Relaxed structures: Ti2W

In Ti2W, every W atom was replaced by V or Re. Each began in the structure of Ti2W, and the atoms and the lattice relaxed within its symmetry.

Ti2W (P-3m1), relaxed in LDA (GPAW):
{"group": "P-3m1", "cell": {"a": 4.401, "c": 2.748}, "sites": [["Ti", "2d", "1/3", "2/3", 0.2974], ["W", "1a", 0, 0, 0]]}

Ti2W (P-3m1), relaxed in OFR2 (VASP):
{"group": "P-3m1", "cell": {"a": 4.464, "c": 2.795}, "sites": [["Ti", "2d", "1/3", "2/3", 0.2938], ["W", "1a", 0, 0, 0]]}

Ti2W (P-3m1), relaxed in rev-vdW-DF2 (CP2K):
{"group": "P-3m1", "cell": {"a": 4.478, "c": 2.791}, "sites": [["Ti", "2d", "1/3", "2/3", 0.2976], ["W", "1a", 0, 0, 0]]}

Ti2V (P-3m1), unstable to distortion according to a learned potential, relaxed in PBEsol (our DFT code):
{"group": "P-3m1", "cell": {"a": 4.384, "c": 2.743}, "sites": [["Ti", "2d", "1/3", "2/3", 0.2852], ["V", "1a", 0, 0, 0]]}

Ti2V (P-3m1), unstable to distortion according to a learned potential, relaxed in LDA (GPAW):
{"group": "P-3m1", "cell": {"a": 4.318, "c": 2.722}, "sites": [["Ti", "2d", "1/3", "2/3", 0.2863], ["V", "1a", 0, 0, 0]]}

Ti2V (P-3m1), unstable to distortion according to a learned potential, relaxed in OFR2 (VASP):
{"group": "P-3m1", "cell": {"a": 4.424, "c": 2.746}, "sites": [["Ti", "2d", "1/3", "2/3", 0.2845], ["V", "1a", 0, 0, 0]]}

Ti2V (P-3m1), unstable to distortion according to a learned potential, relaxed in rev-vdW-DF2 (CP2K):
{"group": "P-3m1", "cell": {"a": 4.412, "c": 2.763}, "sites": [["Ti", "2d", "1/3", "2/3", 0.2827], ["V", "1a", 0, 0, 0]]}

Ti2Re (P-3m1), relaxed in r2SCAN (our DFT code):
{"group": "P-3m1", "cell": {"a": 4.373, "c": 2.826}, "sites": [["Re", "1a", 0, 0, 0], ["Ti", "2d", "1/3", "2/3", 0.296]]}

Ti2Re (P-3m1), relaxed in PBEsol (our DFT code):
{"group": "P-3m1", "cell": {"a": 4.343, "c": 2.797}, "sites": [["Re", "1a", 0, 0, 0], ["Ti", "2d", "1/3", "2/3", 0.2984]]}

Ti2Re (P-3m1), relaxed in LDA (GPAW):
{"group": "P-3m1", "cell": {"a": 4.299, "c": 2.771}, "sites": [["Re", "1a", 0, 0, 0], ["Ti", "2d", "1/3", "2/3", 0.3008]]}

Ti2Re (P-3m1), relaxed in OFR2 (VASP):
{"group": "P-3m1", "cell": {"a": 4.346, "c": 2.824}, "sites": [["Re", "1a", 0, 0, 0], ["Ti", "2d", "1/3", "2/3", 0.2952]]}

Ti2Re (P-3m1), relaxed in rev-vdW-DF2 (CP2K):
{"group": "P-3m1", "cell": {"a": 4.375, "c": 2.808}, "sites": [["Re", "1a", 0, 0, 0], ["Ti", "2d", "1/3", "2/3", 0.2992]]}
